Relaxed structures: Zn2SeS

In Zn2SeS, every S atom was replaced by O or Te. Each began in the structure of Zn2SeS, and the atoms and the lattice relaxed within its symmetry.

Zn2SeO (P3m1), relaxed in PBE (VASP):
{"group": "P3m1", "cell": {"a": 3.678, "c": 12.041}, "sites": [["O", "1a", 0, 0, 0.6658], ["O", "1c", "2/3", "1/3", 0.4604], ["Se", "1a", 0, 0, 0.2049], ["Se", "1b", "1/3", "2/3", 0.9124], ["Zn", "1a", 0, 0, 0.0024], ["Zn", "1a", 0, 0, 0.5011], ["Zn", "1b", "1/3", "2/3", 0.7061], ["Zn", "1c", "2/3", "1/3", 0.2969]]}

Zn2TeSe (P3m1), relaxed in r2SCAN (VASP):
{"group": "P3m1", "cell": {"a": 4.169, "c": 13.635}, "sites": [["Se", "1a", 0, 0, 0.1803], ["Se", "1b", "1/3", "2/3", 0.9458], ["Te", "1a", 0, 0, 0.6936], ["Te", "1c", "2/3", "1/3", 0.4293], ["Zn", "1a", 0, 0, 0.5008], ["Zn", "1a", 0, 0, 0.9999], ["Zn", "1b", "1/3", "2/3", 0.7654], ["Zn", "1c", "2/3", "1/3", 0.2349]]}
